Relaxed structures: ZrTi2

The amount of Y in ZrTi2 was varied, by putting it in place of one Zr atom in cells of 36, 18 and 12 atoms. In each cell the atoms and the lattice relaxed.

Y substituting for Zr in ZrTi2 (P6/mmm), 8.33% Y, relaxed in PBEsol (VASP):
{"group": "P6/mmm", "cell": {"a": 9.319, "c": 8.97}, "sites": [["Ti", "2d", "1/3", "2/3", 0.5], ["Ti", "4h", "1/3", "2/3", 0.1682], ["Ti", "6m", 0.1668, 0.3337, 0.5], ["Ti", "12o", 0.1686, 0.3372, 0.1702], ["Y", "1a", 0, 0, 0], ["Zr", "2e", 0, 0, 0.3344], ["Zr", "3f", 0, 0.5, 0], ["Zr", "6i", 0, 0.5, 0.334]]}

Y substituting for Zr in ZrTi2 (P6/mmm), 16.7% Y, relaxed in PBEsol (VASP):
{"group": "R-3m", "cell": {"a": 8.085, "c": 18.026}, "sites": [["Ti", "36i", 0.0002, 0.3371, 0.0847], ["Y", "3a", 0, 0, 0], ["Zr", "3b", 0, 0, 0.5], ["Zr", "6c", 0, 0, 0.1671], ["Zr", "6c", 0, 0, 0.3335]]}

Y substituting for Zr in ZrTi2 (P6/mmm), 25% Y, relaxed in PBEsol (VASP):
{"group": "Fmmm", "cell": {"a": 6.041, "b": 9.34, "c": 16.203}, "sites": [["Ti", "16j", 0.25, 0.25, 0.086], ["Ti", "16n", 0.2475, 0, 0.3316], ["Y", "4a", 0, 0, 0], ["Zr", "4b", 0, 0, 0.5], ["Zr", "8c", 0, 0.25, 0.25]]}
